Relaxed structures: ScAlN2

The Sc and Al atoms of ScAlN2 were arranged in different patterns on the sites that they share. All patterns used one cell of 16 atoms with 8 of these sites, and the atoms and the lattice relaxed.

ScAlN2 (Imma), relaxed in LDA (VASP):
{"group": "Imma", "cell": {"a": 6.035, "b": 8.496, "c": 6.013}, "sites": [["Al", "4a", 0, 0, 0], ["Al", "4c", 0.25, 0.25, 0.25], ["N", "4e", 0, 0.25, 0.0168], ["N", "4e", 0, 0.25, 0.4911], ["N", "8g", 0.25, 0.0073, 0.25], ["Sc", "4b", 0, 0, 0.5], ["Sc", "4d", 0.25, 0.25, 0.75]]}

ScAlN2 (Fd-3m), relaxed in LDA (VASP):
{"group": "Fd-3m", "origin": 2, "cell": {"a": 8.484}, "sites": [["Al", "16d", 0, 0, 0.5], ["N", "32e", 0.0065, 0.0065, 0.7435], ["Sc", "16c", 0, 0, 0]]}
